Magnetic moments of EuCo4C (P6/mmm)

The starting structure is that of TbCo4B (P6/mmm), with Tb replaced by Eu, and B replaced by C.

Method
VASP relaxed the atoms and the lattice in PBE+U, with PBE PAW potentials (C, Co, Eu), a 520 eV cutoff, Gaussian smearing of 0.1 eV, U = 6 eV on Eu f and 6×6×4 k-points along the computed cell's own vectors. The spins are collinear and spin–orbit coupling is left out, so no moment has an orbital part. An atom's moment is the part within a sphere round it, so the atoms' moments needn't add up to the cell's. In a test, such moments on V to Ni lay typically 0.2 to 0.4 μB from measured ordered moments. In a test, a search of spin orders like the one below ended with antiparallel spins for three in four known antiferromagnets, and with parallel ones for seven in eight ferromagnets.

Computing times, on virtual CPUs of a shared server
Method | k-points | Work | Runs | Total CPU time
PBE+U (VASP) | 6×6×4 | 1 cell of 12 atoms, relaxed | 5 | 15 h
A total includes any relaxation, mostly from another method's geometry, and further runs for band edges, spin states, other properties or references, whose cells and meshes can differ.

The PBE+U formation energy is against the pure elements, each relaxed by the same method, and has no fitted corrections. In a test on known compounds, such values lay typically 0.05 eV per atom from measured enthalpies, and over 0.18 in one case of ten.

Structure
The crystal is hexagonal, P6/mmm (No. 191), with a = 5.141 Å, c = 6.598 Å. These and the sites are of the conventional cell, and the computed one has 12 atoms.

Element | Site | Position | Spin moment in PBE+U (μB)
C | 2d | 1/3, 2/3, 1/2 | 0.02
Co | 2c | 1/3, 2/3, 0 | −1.81
Co | 6i | 0, 1/2, 0.3038 | −0.77
Eu | 1a | 0, 0, 0 | 6.69
Eu | 1b | 0, 0, 1/2 | 6.72

Results
Property | Method and value
Net spin moment of the 12-atom cell | PBE+U gives 6.26 μB
Formation energy | PBE+U gives 0.074 eV/atom
Volume | PBE+U gives 12.58 Å³ per atom

In PBE+U the state given has antiparallel spins that don't cancel, and no gap or one of under 0.1 eV. Its spins started with sizes of 2.5 μB on Co and 7 μB on Eu. The crystal was first relaxed from a start with the spin of Eu opposed to those of the 3d metals, and one other pattern of signs was then tried at that geometry. The first state is the one given. The other had parallel spins, with a net moment of 21.36 μB for this cell, and lay 37 meV per atom of Co or Eu above it. An order that wasn't tried may lie lower. The relaxation kept the symmetry of the atoms and their starting spins. Any distortions of under 0.02 Å were then averaged out.

As the formation energy is positive, the crystal is unstable against its elements in this method.